Relaxed structures: SrPd2Al

Superlattices of SrPd2Al and CaPd2Al were built with (010) interfaces. Each has n planes of Sr and then n of Ca, and n was varied. Indices refer to the conventional cell of the ordered crystal (Pmmn). Each stands free: its atoms and lattice relaxed, so the two kinds of layer share one in-plane lattice. The two pure crystals are given unstrained, in the same structure.

SrPd2Al (Pmmn), relaxed in PBEsol (VASP):
{"group": "Pmmn", "origin": 2, "cell": {"a": 4.261, "b": 6.904, "c": 5.876}, "sites": [["Al", "2b", 0.25, 0.75, 0.3794], ["Pd", "4e", 0.25, 0.0527, 0.6358], ["Sr", "2a", 0.25, 0.25, 0.14]]}

SrCaPd4Al2 (Pmm2), 1 + 1 superlattice, relaxed in PBEsol (VASP):
{"group": "Pmm2", "cell": {"a": 4.244, "b": 6.834, "c": 5.705}, "sites": [["Al", "1b", 0, 0.5, 0.6302], ["Al", "1c", 0.5, 0, 0.3705], ["Ca", "1d", 0.5, 0.5, 0.1483], ["Pd", "2g", 0, 0.2018, 0.3558], ["Pd", "2h", 0.5, 0.3022, 0.6411], ["Sr", "1a", 0, 0, 0.857]]}

SrCaPd4Al2 (P21/m), 2 + 2 superlattice, relaxed in PBEsol (VASP):
{"group": "P2_1/m", "cell": {"a": 5.755, "b": 4.292, "c": 13.298, "beta": 90.01}, "sites": [["Al", "2e", 0.3436, 0.75, 0.8812], ["Al", "2e", 0.3804, 0.75, 0.3692], ["Ca", "2e", 0.1541, 0.75, 0.124], ["Pd", "2e", 0.3463, 0.25, 0.7818], ["Pd", "2e", 0.3477, 0.25, 0.9836], ["Pd", "2e", 0.3674, 0.25, 0.4703], ["Pd", "2e", 0.3687, 0.25, 0.2655], ["Sr", "2e", 0.1356, 0.75, 0.6271]]}

CaPd2Al (Pmmn), relaxed in r2SCAN (VASP):
{"group": "Pmmn", "origin": 2, "cell": {"a": 4.247, "b": 6.793, "c": 5.577}, "sites": [["Al", "2b", 0.25, 0.75, 0.361], ["Ca", "2a", 0.25, 0.25, 0.152], ["Pd", "4e", 0.25, 0.048, 0.6504]]}

CaPd2Al (Pmmn), relaxed in PBEsol (VASP):
{"group": "Pmmn", "origin": 2, "cell": {"a": 4.237, "b": 6.725, "c": 5.489}, "sites": [["Al", "2b", 0.25, 0.75, 0.3544], ["Ca", "2a", 0.25, 0.25, 0.1543], ["Pd", "4e", 0.25, 0.0463, 0.6525]]}
